Tetragonal CdY2ScN from first principles

This crystal was derived from MgY2ScN (P4/mmm) by replacing Mg by Cd.

We optimised the atoms and lattice with plane-wave r2SCAN in our DFT code, keeping the symmetry. For comparison we relaxed it with PBEsol (our DFT code).

Computing times, on virtual CPUs of a shared AMD EPYC server
Method | k-points | One run
r2SCAN (our DFT code) | 8×8×9 | 34 s on 1 CPU
PBEsol (our DFT code) | 8×8×9 | 23 s on 1 CPU
r2SCAN+D3(BJ)-ATM (our DFT code) | 8×8×9 | 49 s on 1 CPU
HSE06 (our DFT code) | 7×7×7 | 36 s on 4 CPUs
sX-LDA (VASP) | 6×6×8 | not given
One run is the wall time to compute the 5-atom cell from scratch, at fixed geometry with those k-points, plus any analysis of its bands, orbitals and charges, which differs between methods. sX-LDA (VASP) takes its exact exchange from every second k-point along each axis.

The plasma energy is the unscreened one, from the bands' slopes on the Fermi surface, which was sampled on a fine grid of its own, and not on the k-mesh. It is not the plasmon's energy, which is shifted by transitions between bands. Among metals that have been measured, Drude fits to optical data mostly come within 10% of such values for simple and noble metals. They are up to about 40% lower for transition metals and their compounds, and lower still for strongly correlated ones. The mean over directions is a root mean square. The product ρλ of resistivity and mean free path follows from the Fermi surface alone, which was sampled on a fine grid of its own, and not on the k-mesh. It assumes one mean free path λ for all electrons, and gives neither ρ nor λ by itself. The smaller it is, the less resistivity a thin film's or wire's surfaces add. As a guide to real films it is rough: among metals that have been measured, fits to resistivity against thickness match it for some, and are larger for most, at times tenfold. The mean over directions is a harmonic one, and can be far from the value in any one direction: here the values in the basal plane and along c differ by a factor of up to 1.6.

The crystal is tetragonal (P4/mmm). Its primitive cell in POSCAR format:
CdY2ScN
1.0
4.8418 0 0
0 4.8418 0
0 0 4.4509
N Cd Sc Y
1 1 1 2
Direct
0 0 0.5
0.5 0.5 0
0 0 0
0 0.5 0.5
0.5 0 0.5

Property | Method and value
Formation energy (eV/atom) | r2SCAN gives −1.044, PBEsol gives −0.981
Volume per atom (Å³) | r2SCAN gives 20.87, PBEsol gives 20.23
Drude plasma energy (mean over directions), in eV | r2SCAN gives 1.65, PBEsol gives 2.29
Resistivity times mean free path, ρλ (mean over directions), in 10⁻¹⁶ Ω m² | r2SCAN gives 34.4, PBEsol gives 19.5

It has no band gap in r2SCAN, and the states at the Fermi level are mainly Y d and Sc d. It has none in HSE06 or sX-LDA either.

At 0 K, PBEsol in the program VASP finds no imaginary vibration at the zone centre, though the machine-learned potential PET-OMAD-S finds it unstable, with imaginary vibration in a supercell of 80 atoms (down to 31i cm⁻¹).